Relaxed structures: Co2Ni2Si3Ge5

One point defect at a time was put into Co2Ni2Si3Ge5: Ge-on-Si antisite (site 2 of 3); Si vacancy (site 3 of 3); Ge vacancy (next to 2 Co, 2 Ge, 2 Ni and 5 Si). The perfect cell has 36 atoms. Its lattice was held, and the atoms relaxed.

Co2Ni2Si3Ge5 (Cm), relaxed in r2SCAN:
{"group": "Cm", "cell": {"a": 5.541, "b": 10.686, "c": 5.542, "beta": 90.59}, "sites": [["Co", "4b", 0.4998, 0.3843, 0.9958], ["Ge", "2a", 0.3593, 0.5, 0.3466], ["Ge", "4b", 0.2418, 0.2508, 0.7496], ["Ge", "4b", 0.2533, 0.2485, 0.2446], ["Ni", "4b", 0.4952, 0.1122, 0.5006], ["Si", "2a", 0.16, 0.5, 0.8511], ["Si", "2a", 0.1611, 0, 0.6745], ["Si", "2a", 0.3393, 0, 0.1467]]}

Co2Ni2Si3Ge5 (Cm), relaxed in PBEsol:
{"group": "Cm", "cell": {"a": 5.53, "b": 10.66, "c": 5.529, "beta": 90.52}, "sites": [["Co", "4b", 0, 0.1155, 0.9956], ["Ge", "2a", 0.3592, 0.5, 0.3468], ["Ge", "4b", 0.2453, 0.2508, 0.7495], ["Ge", "4b", 0.2494, 0.249, 0.2448], ["Ni", "4b", 0.4951, 0.1122, 0.5005], ["Si", "2a", 0.1605, 0.5, 0.8512], ["Si", "2a", 0.1609, 0, 0.6738], ["Si", "2a", 0.3398, 0, 0.1474]]}

A neutral Ge-on-Si antisite (site 2 of 3) in Co2Ni2Si3Ge5 (Cm), 36-atom cell, relaxed in r2SCAN:
36
Lattice="-5.5697 0 -5.5704 -2.7417 -5.3432 5.5274 -2.7417 5.3432 5.5274" pbc="T T T"
Si -4.659 0 -3.766
Ge -6.326 0 -1.946
Ge -6.922 -2.687 -1.394
Ge -6.922 2.687 -1.394
Ge -3.602 0 -0.792
Co -8.307 -4.106 -0.021
Co -5.564 -1.245 0.005
Co -5.564 1.245 0.005
Co -8.307 4.106 -0.021
Si -7.432 0 0.784
Si -1.812 0 0.889
Ge -6.969 -2.663 1.35
Ge -4.192 -2.673 1.359
Ge -6.969 2.663 1.35
Ge -4.192 2.673 1.359
Si -4.664 0 1.802
Ni -5.541 -4.133 2.712
Ni -8.334 -1.199 2.718
Ni -8.334 1.199 2.718
Ni -5.541 4.133 2.712
Ni -2.784 -1.199 2.757
Ni -2.784 1.199 2.757
Ge -6.318 0 3.596
Ge -6.899 -2.672 4.138
Ge -6.899 2.672 4.138
Ge -4.119 -2.659 4.16
Ge -4.119 2.659 4.16
Si -9.177 0 4.677
Si -3.643 0 4.706
Co -5.515 -1.238 5.533
Co -5.515 1.238 5.533
Si -7.391 0 6.321
Ge -4.167 -2.678 6.904
Ge -4.167 2.678 6.904
Si -4.612 0 7.313
Ge -6.262 0 9.122

A neutral Ge-on-Si antisite (site 2 of 3) in Co2Ni2Si3Ge5 (Cm), 36-atom cell, relaxed in PBEsol:
36
Lattice="-5.5554 0 -5.5545 -2.7398 -5.3301 5.5168 -2.7398 5.3301 5.5168" pbc="T T T"
Si -4.647 0 -3.75
Ge -6.311 0 -1.938
Ge -6.93 -2.675 -1.387
Ge -6.93 2.675 -1.387
Ge -3.592 0 -0.79
Co -8.29 -4.099 -0.014
Co -5.552 -1.239 0.009
Co -5.552 1.239 0.009
Co -8.29 4.099 -0.014
Si -7.416 0 0.786
Si -1.808 0 0.888
Ge -6.938 -2.657 1.352
Ge -4.166 -2.665 1.359
Ge -6.938 2.657 1.352
Ge -4.166 2.665 1.359
Si -4.655 0 1.803
Ni -5.532 -4.124 2.71
Ni -8.32 -1.195 2.718
Ni -8.32 1.195 2.718
Ni -5.532 4.124 2.71
Ni -2.781 -1.195 2.754
Ni -2.781 1.195 2.754
Ge -6.308 0 3.59
Ge -6.91 -2.663 4.133
Ge -6.91 2.663 4.133
Ge -4.135 -2.657 4.152
Ge -4.135 2.657 4.152
Si -9.16 0 4.669
Si -3.636 0 4.694
Co -5.507 -1.233 5.524
Co -5.507 1.233 5.524
Si -7.378 0 6.311
Ge -4.145 -2.67 6.891
Ge -4.145 2.67 6.891
Si -4.609 0 7.303
Ge -6.256 0 9.105

A neutral Si vacancy (site 3 of 3) in Co2Ni2Si3Ge5 (Cm), 36-atom cell, relaxed in r2SCAN:
35
Lattice="-5.5697 0 -5.5704 -2.7417 -5.3432 5.5274 -2.7417 5.3432 5.5274" pbc="T T T"
Si -4.558 0 -3.801
Ge -6.274 0 -1.981
Ge -6.905 -2.641 -1.391
Ge -6.905 2.641 -1.391
Si -3.675 0 -0.755
Co -8.288 -4.113 -0.042
Co -5.533 -1.242 0.018
Co -5.533 1.242 0.018
Co -8.288 4.113 -0.042
Si -7.387 0 0.806
Si -1.853 0 0.833
Ge -4.189 -2.781 1.383
Ge -6.93 -2.698 1.365
Ge -6.93 2.698 1.365
Ge -4.189 2.781 1.383
Si -4.681 0 1.838
Ni -8.313 -1.215 2.71
Ni -2.776 -1.197 2.745
Ni -8.313 1.215 2.71
Ni -2.776 1.197 2.745
Ni -5.613 -4.111 2.844
Ni -5.613 4.111 2.844
Ge -6.347 0 3.725
Ge -6.883 -2.634 4.218
Ge -4.098 -2.648 4.162
Si -9.586 0 4.202
Ge -6.883 2.634 4.218
Ge -4.098 2.648 4.162
Si -3.575 0 4.705
Co -5.4 -1.261 5.538
Co -5.4 1.261 5.538
Ge -4.138 -2.713 6.9
Ge -4.138 2.713 6.9
Si -4.639 0 7.279
Ge -6.426 0 9.066

A neutral Si vacancy (site 3 of 3) in Co2Ni2Si3Ge5 (Cm), 36-atom cell, relaxed in PBEsol:
35
Lattice="-5.5554 0 -5.5545 -2.7398 -5.3301 5.5168 -2.7398 5.3301 5.5168" pbc="T T T"
Si -4.547 0 -3.793
Ge -6.261 0 -1.976
Ge -6.913 -2.624 -1.382
Ge -6.913 2.624 -1.382
Si -3.663 0 -0.756
Co -8.269 -4.103 -0.033
Co -5.52 -1.237 0.023
Co -5.52 1.237 0.023
Co -8.269 4.103 -0.033
Si -7.373 0 0.81
Si -1.845 0 0.83
Ge -4.166 -2.789 1.378
Ge -6.907 -2.681 1.372
Ge -6.907 2.681 1.372
Ge -4.166 2.789 1.378
Si -4.672 0 1.836
Ni -8.305 -1.209 2.714
Ni -2.777 -1.195 2.734
Ni -8.305 1.209 2.714
Ni -2.777 1.195 2.734
Ni -5.607 -4.106 2.837
Ni -5.607 4.106 2.837
Ge -6.337 0 3.71
Ge -4.111 -2.648 4.15
Ge -4.111 2.648 4.15
Ge -6.889 -2.631 4.206
Ge -6.889 2.631 4.206
Si -9.516 0 4.263
Si -3.571 0 4.689
Co -5.398 -1.252 5.521
Co -5.398 1.252 5.521
Ge -4.122 -2.699 6.887
Ge -4.122 2.699 6.887
Si -4.646 0 7.275
Ge -6.406 0 9.046

A neutral Ge vacancy (next to 2 Co, 2 Ge, 2 Ni and 5 Si) in Co2Ni2Si3Ge5 (Cm), 36-atom cell, relaxed in r2SCAN:
35
Lattice="-5.5697 0 -5.5704 -2.7417 -5.3432 5.5274 -2.7417 5.3432 5.5274" pbc="T T T"
Si -4.686 0 -3.724
Ge -6.357 0 -1.934
Ge -6.954 -2.709 -1.372
Ge -6.954 2.709 -1.372
Si -3.636 0 -0.882
Co -5.542 -1.232 0.003
Co -5.542 1.232 0.003
Co -8.282 -4.093 0.064
Co -8.282 4.093 0.064
Si -1.842 0 0.721
Si -7.369 0 0.815
Ge -4.206 -2.702 1.403
Ge -6.969 -2.638 1.368
Ge -6.969 2.638 1.368
Ge -4.206 2.702 1.403
Si -4.615 0 1.772
Ni -5.636 -4.132 2.715
Ni -5.636 4.132 2.715
Ni -8.343 -1.195 2.763
Ni -2.791 -1.207 2.761
Ni -8.343 1.195 2.763
Ni -2.791 1.207 2.761
Ge -6.312 0 3.604
Ge -4.129 -2.821 4.17
Ge -6.902 -2.68 4.168
Ge -6.902 2.68 4.168
Ge -4.129 2.821 4.17
Si -3.686 0 4.597
Si -9.243 0 4.698
Co -5.514 -1.248 5.536
Co -5.514 1.248 5.536
Si -7.396 0 6.386
Ge -4.168 -2.694 6.916
Ge -4.168 2.694 6.916
Si -4.236 0 6.976

A neutral Ge vacancy (next to 2 Co, 2 Ge, 2 Ni and 5 Si) in Co2Ni2Si3Ge5 (Cm), 36-atom cell, relaxed in PBEsol:
35
Lattice="-5.5554 0 -5.5545 -2.7398 -5.3301 5.5168 -2.7398 5.3301 5.5168" pbc="T T T"
Si -4.667 0 -3.715
Ge -6.338 0 -1.935
Ge -6.956 -2.689 -1.364
Ge -6.956 2.689 -1.364
Si -3.626 0 -0.879
Co -5.529 -1.225 0.003
Co -5.529 1.225 0.003
Co -8.26 -4.09 0.062
Co -8.26 4.09 0.062
Si -1.838 0 0.728
Si -7.371 0 0.799
Ge -4.182 -2.688 1.397
Ge -6.939 -2.63 1.368
Ge -6.939 2.63 1.368
Ge -4.182 2.688 1.397
Si -4.612 0 1.775
Ni -5.616 -4.124 2.71
Ni -5.616 4.124 2.71
Ni -8.334 -1.192 2.76
Ni -2.789 -1.201 2.756
Ni -8.334 1.192 2.76
Ni -2.789 1.201 2.756
Ge -6.304 0 3.598
Ge -4.138 -2.821 4.166
Ge -6.908 -2.67 4.158
Ge -6.908 2.67 4.158
Ge -4.138 2.821 4.166
Si -3.663 0 4.612
Si -9.218 0 4.688
Co -5.504 -1.243 5.528
Co -5.504 1.243 5.528
Si -7.38 0 6.369
Ge -4.146 -2.693 6.902
Ge -4.146 2.693 6.902
Si -4.299 0 7.023
